Relaxed structures: Cu2Al2STe3

In Cu2Al2STe3, a fraction x of the Al atoms was replaced by Ga. Every composition used one cell of 8 atoms with 2 of these sites, and the atoms and the lattice relaxed.

Cu2Al2STe3 (C2), relaxed in mBEEF (VASP):
{"group": "C2", "cell": {"a": 12.886, "b": 5.846, "c": 5.857, "beta": 116.19}, "sites": [["Al", "4c", 0.1176, 0.453, 0.3879], ["Cu", "4c", 0.116, 0.9991, 0.8491], ["S", "2b", 0, 0.231, 0.5], ["Te", "2a", 0, 0.7255, 0], ["Te", "4c", 0.2487, 0.7243, 0.7587]]}

Cu2Al2STe3 (C2), relaxed in LDA (CP2K):
{"group": "C2", "cell": {"a": 12.787, "b": 5.765, "c": 5.786, "beta": 116.19}, "sites": [["Al", "4c", 0.118, 0.4526, 0.3867], ["Cu", "4c", 0.1129, 0.002, 0.8347], ["S", "2b", 0, 0.2263, 0.5], ["Te", "2a", 0, 0.7305, 0], ["Te", "4c", 0.2494, 0.7217, 0.7632]]}

Cu2AlGaSTe3 (P1), relaxed in PBEsol (VASP):
8
Lattice="6.4325 -2.8992 0.0185 6.4386 2.9126 0.0194 -2.5773 -0.0019 5.2135" pbc="T T T"
Cu 10.975 0.019 0.892
Te 2.628 1.282 1.228
Ga 6.987 -0.246 2.04
S 5.146 -1.601 2.624
Al 3.351 -0.283 3.209
Te 7.676 1.313 4.028
Cu -0.716 0.001 4.366
Te 3.842 1.358 5.227

Cu2AlGaSTe3 (P1), relaxed in LDA (CP2K):
8
Lattice="6.3965 -2.8813 0.0166 6.4035 2.8968 0.0174 -2.5646 -0.0024 5.1818" pbc="T T T"
Cu 10.918 0.024 0.89
Te 2.613 1.273 1.225
Ga 6.946 -0.246 2.025
S 5.113 -1.59 2.608
Al 3.327 -0.279 3.188
Te 7.638 1.308 3.995
Cu -0.714 0.005 4.333
Te 3.821 1.345 5.189

Cu2Ga2STe3 (C2), relaxed in LDA (CP2K):
{"group": "C2", "cell": {"a": 12.814, "b": 5.789, "c": 5.776, "beta": 116.15}, "sites": [["Cu", "4c", 0.1125, 0.0008, 0.8344], ["Ga", "4c", 0.1193, 0.4542, 0.3872], ["S", "2b", 0, 0.2212, 0.5], ["Te", "2a", 0, 0.7333, 0], ["Te", "4c", 0.2496, 0.7225, 0.7679]]}
